Relaxed structures: NiBrI

In NiBrI, one Br atom in 8 was replaced by S or Cl. All runs used one cell of 24 atoms, in which the atoms and the lattice relaxed.

S substituting for Br in NiBrI (R3m), 1 in 8, spin-polarized, relaxed in PBE+D3(BJ) (VASP):
{"group": "R3m", "cell": {"a": 7.495, "c": 36.379}, "sites": [["Br", "3a", 0, 0, 0.6277], ["Br", "9b", 0.0006, 0.5003, 0.6276], ["Br", "9b", 0.0036, 0.5018, 0.1262], ["I", "3a", 0, 0, 0.3743], ["I", "3a", 0, 0, 0.8705], ["I", "9b", 0.1673, 0.3346, 0.7083], ["I", "9b", 0.1675, 0.3351, 0.2074], ["Ni", "3a", 0, 0, 0.4979], ["Ni", "3a", 0, 0, 0.999], ["Ni", "9b", 0.1667, 0.3334, 0.3325], ["Ni", "9b", 0.1751, 0.3502, 0.83], ["S", "3a", 0, 0, 0.1346]]}

Cl substituting for Br in NiBrI (R3m), 1 in 8, spin-polarized, relaxed in PBE+D3(BJ) (VASP) (doubtful):
{"group": "R3m", "cell": {"a": 7.548, "c": 36.474}, "sites": [["Br", "3a", 0, 0, 0.3723], ["Br", "9b", 0.1667, 0.3335, 0.7058], ["Br", "9b", 0.1671, 0.3343, 0.2063], ["Cl", "3a", 0, 0, 0.8693], ["I", "3a", 0, 0, 0.1274], ["I", "3a", 0, 0, 0.6261], ["I", "9b", 0.0002, 0.5001, 0.1263], ["I", "9b", 0.0007, 0.5003, 0.6258], ["Ni", "3a", 0, 0, 0.0013], ["Ni", "3a", 0, 0, 0.5017], ["Ni", "9b", 0.0001, 0.5001, 0.0012], ["Ni", "9b", 0.004, 0.502, 0.502]]}
